Relaxed structures: InAl4As4Sb

Hydrostatic pressure was applied to InAl4As4Sb. The atoms and the lattice relaxed at each pressure.

InAl4As4Sb (I-4m2), relaxed in LDA (Quantum ESPRESSO):
{"group": "I-4m2", "cell": {"a": 4.107, "c": 28.987}, "sites": [["Al", "4e", 0, 0, 0.1007], ["Al", "4e", 0, 0, 0.305], ["As", "4f", 0, 0.5, 0.1478], ["As", "4f", 0, 0.5, 0.5544], ["In", "2b", 0, 0, 0.5], ["Sb", "2d", 0, 0.5, 0.75]]}

InAl4As4Sb (I-4m2), relaxed in LAK (VASP):
{"group": "I-4m2", "cell": {"a": 4.192, "c": 29.712}, "sites": [["Al", "4e", 0, 0, 0.101], ["Al", "4e", 0, 0, 0.305], ["As", "4f", 0, 0.5, 0.148], ["As", "4f", 0, 0.5, 0.5551], ["In", "2b", 0, 0, 0.5], ["Sb", "2d", 0, 0.5, 0.75]]}

InAl4As4Sb (I-4m2), at 2 GPa, relaxed in r2SCAN (VASP):
{"group": "I-4m2", "cell": {"a": 4.106, "c": 29.036}, "sites": [["Al", "4e", 0, 0, 0.1008], ["Al", "4e", 0, 0, 0.3052], ["As", "4f", 0, 0.5, 0.1477], ["As", "4f", 0, 0.5, 0.5548], ["In", "2b", 0, 0, 0.5], ["Sb", "2d", 0, 0.5, 0.75]]}

InAl4As4Sb (I-4m2), at 2 GPa, relaxed in PBEsol (VASP):
{"group": "I-4m2", "cell": {"a": 4.105, "c": 28.96}, "sites": [["Al", "4e", 0, 0, 0.1007], ["Al", "4e", 0, 0, 0.3052], ["As", "4f", 0, 0.5, 0.1476], ["As", "4f", 0, 0.5, 0.5546], ["In", "2b", 0, 0, 0.5], ["Sb", "2d", 0, 0.5, 0.75]]}

InAl4As4Sb (I-4m2), at 4 GPa, relaxed in r2SCAN (VASP):
{"group": "I-4m2", "cell": {"a": 4.073, "c": 28.786}, "sites": [["Al", "4e", 0, 0, 0.1008], ["Al", "4e", 0, 0, 0.3053], ["As", "4f", 0, 0.5, 0.1477], ["As", "4f", 0, 0.5, 0.5549], ["In", "2b", 0, 0, 0.5], ["Sb", "2d", 0, 0.5, 0.75]]}

InAl4As4Sb (I-4m2), at 4 GPa, relaxed in PBEsol (VASP):
{"group": "I-4m2", "cell": {"a": 4.071, "c": 28.696}, "sites": [["Al", "4e", 0, 0, 0.1007], ["Al", "4e", 0, 0, 0.3053], ["As", "4f", 0, 0.5, 0.1476], ["As", "4f", 0, 0.5, 0.5547], ["In", "2b", 0, 0, 0.5], ["Sb", "2d", 0, 0.5, 0.75]]}

InAl4As4Sb (I-4m2), at 8 GPa, relaxed in r2SCAN (VASP):
{"group": "I-4m2", "cell": {"a": 4.016, "c": 28.35}, "sites": [["Al", "4e", 0, 0, 0.1008], ["Al", "4e", 0, 0, 0.3054], ["As", "4f", 0, 0.5, 0.1477], ["As", "4f", 0, 0.5, 0.555], ["In", "2b", 0, 0, 0.5], ["Sb", "2d", 0, 0.5, 0.75]]}

InAl4As4Sb (I-4m2), at 8 GPa, relaxed in PBEsol (VASP):
{"group": "I-4m2", "cell": {"a": 4.013, "c": 28.236}, "sites": [["Al", "4e", 0, 0, 0.1007], ["Al", "4e", 0, 0, 0.3055], ["As", "4f", 0, 0.5, 0.1476], ["As", "4f", 0, 0.5, 0.5548], ["In", "2b", 0, 0, 0.5], ["Sb", "2d", 0, 0.5, 0.75]]}

InAl4As4Sb (I-4m2), at 8 GPa, relaxed in LDA (Quantum ESPRESSO):
{"group": "I-4m2", "cell": {"a": 3.983, "c": 28.023}, "sites": [["Al", "4e", 0, 0, 0.1008], ["Al", "4e", 0, 0, 0.3053], ["As", "4f", 0, 0.5, 0.1477], ["As", "4f", 0, 0.5, 0.5548], ["In", "2b", 0, 0, 0.5], ["Sb", "2d", 0, 0.5, 0.75]]}

InAl4As4Sb (I-4m2), at 8 GPa, relaxed in LAK (VASP):
{"group": "I-4m2", "cell": {"a": 4.053, "c": 28.715}, "sites": [["Al", "4e", 0, 0, 0.1011], ["Al", "4e", 0, 0, 0.3053], ["As", "4f", 0, 0.5, 0.1479], ["As", "4f", 0, 0.5, 0.5553], ["In", "2b", 0, 0, 0.5], ["Sb", "2d", 0, 0.5, 0.75]]}
